Fe3Ni2 (Pmna)

The starting structure is a calculated one from the Alexandria database (agm003287143).

How was it computed?
The geometry is from r2SCAN (our DFT code, 500 eV cutoff) under symmetry constraints. Single-point runs followed with the hybrid HSE06 (our DFT code). Values from PBEsol (our DFT code) follow a separate relaxation.

Computing times, on virtual CPUs of a shared AMD EPYC server
Method | k-points | One run
r2SCAN (our DFT code) | 8×13×3 | 2.5 min on 1 CPU
r2SCAN (VASP) | 8×13×3 | not given
PBEsol (our DFT code) | 8×13×3 | 84 s on 1 CPU
r2SCAN+rVV10 (our DFT code) | 8×13×3 | 69 s on 2 CPUs
HSE06 (our DFT code) | 8×12×3 | 94 s on 16 CPUs
PBEsol+DMFT (w2dynamics) | 14×8×4 | not given
One run is the wall time to compute the 10-atom cell from scratch, at fixed geometry with those k-points, plus any analysis of its bands, orbitals and charges, which differs between methods. DMFT's k-points and times are for primitive cells, which can have fewer atoms, and one run covers its bands and all the iterations of its loop.

r2SCAN tends to overstate a metal's moments. HSE06 tends to make a metal's bands too wide and its moments too large, so a GGA is often nearer to measurement. Bulk Fe3Ni2 was computed with parallel spins. At its relaxed geometry under PBEsol, the lower of two antiparallel starts ends about 35 meV per magnetic atom higher, and no other order was tried.

Where are the atoms?
The crystal is orthorhombic (Pmna). Its primitive cell in POSCAR format:
Fe3Ni2
1.0
4.0837 0 0
0 2.4558 0
0 0 11.3635
Fe Ni
6 4
Direct
0.5 0 0.5
0 0 0
0.5 0.2981 0.8931
0.5 0.7019 0.1069
0 0.7019 0.3931
0 0.2981 0.6069
0.5 0.2772 0.3055
0.5 0.7228 0.6945
0 0.7228 0.8055
0 0.2772 0.1945

What does the calculation predict?
Property | Method and value
Formation energy (eV/atom) | r2SCAN gives −0.012, PBEsol gives 0.045
Spin moment per atom (μB) | r2SCAN gives 1.95, HSE06 gives 2.05, PBEsol gives 1.77
Volume per atom (Å³) | r2SCAN gives 11.40, PBEsol gives 10.98
Bulk modulus (GPa) | PBEsol gives 194

It has no band gap in r2SCAN, and the states at the Fermi level are mainly Fe d and Ni d. It has none in HSE06 either. Dynamical mean-field theory (PBEsol+DMFT in w2dynamics; U = 6.6 eV and J = 0.82 eV on Fe d; U = 8.5 eV and J = 0.93 eV on Ni d) describes the paramagnet at 600 K. Such results depend on U and J. The paramagnet is a bad metal, in which d electrons of Fe scatter too strongly to form quasiparticles, so it has no mass enhancement. It has unscreened d moments of up to 2.1 μB.

What has been measured?
A sample of this composition has been made, with a cell that fits Fm-3m (quoted by Paradezhenko et al., 2021).

What is known of its stability?
At 0 K, PBEsol finds no imaginary vibration at the zone centre.